Tetragonal TiAuAg2 from first principles

TiAuAg2 was derived from ScAuAg2 (I4/mmm) by replacing Sc by Ti.

Method
PBEsol: plane-wave DFT (our DFT code), gave the structure
HSE06: hybrid DFT (our DFT code), relaxed for itself

Computing times, on virtual CPUs of a shared AMD EPYC server
Method | k-points | One run
PBEsol (our DFT code) | 12×12×12 | 57 s on 1 CPU
rSCAN (VASP) | 12×12×12 | not given
HSE06 (our DFT code) | 10×10×10 | 56 s on 12 CPUs
HISS (our DFT code) | 10×10×10 | 40 s on 16 CPUs
PBEsol+DMFT (w2dynamics) | 14×14×14 | not given
One run is the wall time to compute the 4-atom cell from scratch, at fixed geometry with those k-points, plus any analysis of its bands, orbitals and charges, which differs between methods. DMFT's k-points and times are for primitive cells, which can have fewer atoms, and one run covers its bands and all the iterations of its loop.

The plasma energy is the unscreened one, from the bands' slopes on the Fermi surface, which was sampled on a fine grid of its own, and not on the k-mesh. It is not the plasmon's energy, which is shifted by transitions between bands. Among metals that have been measured, Drude fits to optical data mostly come within 10% of such values for simple and noble metals. They are up to about 40% lower for transition metals and their compounds, and lower still for strongly correlated ones. The mean over directions is a root mean square, and can be far from the value in any one direction: here the values in the basal plane and along c differ by a factor of up to 1.7. Spin-orbit coupling can matter with Au: in tests on metals with 5d elements, it lowered the plasma energy by 5% typically and 17% at most. HSE06 tends to make a metal's bands too wide and its moments too large, so a GGA is often nearer to measurement. Bulk TiAuAg2 was computed with parallel spins. At its relaxed geometry under PBEsol, the lower of two antiparallel starts ends within 15 meV per magnetic atom, so the true order is left open.

Structure
data_TiAuAg2
_symmetry_space_group_name_H-M 'I4/mmm'
_symmetry_Int_Tables_number 139
_cell_length_a 4.052
_cell_length_b 4.052
_cell_length_c 7.992
_cell_angle_alpha 90
_cell_angle_beta 90
_cell_angle_gamma 90
loop_
_atom_site_label
_atom_site_fract_x
_atom_site_fract_y
_atom_site_fract_z
Ti1 0 0 0
Ag1 0 0.5 0.25
Au1 0 0 0.5

Properties
Method | Formation energy (eV/atom) | Spin moment per atom (μB) | Volume per atom (Å³) | Drude plasma energy (mean over directions), in eV
PBEsol | −0.089 | 0.09 | 16.40 | 3.43
HSE06 | n/a | 0.44 | n/a | n/a

It has no band gap in PBEsol, and the states at the Fermi level are mainly Ti d. It has none in HSE06 or HISS either. Dynamical mean-field theory (PBEsol+DMFT in w2dynamics; U = 3.7 eV and J = 0.57 eV on Ti d) describes the paramagnet at 600 K. Such results depend on U and J. The paramagnet is a Fermi liquid. It has a mass enhancement of 1.6 and no large unscreened d moment.

Stability
At 0 K, PBEsol finds no imaginary vibration at the zone centre.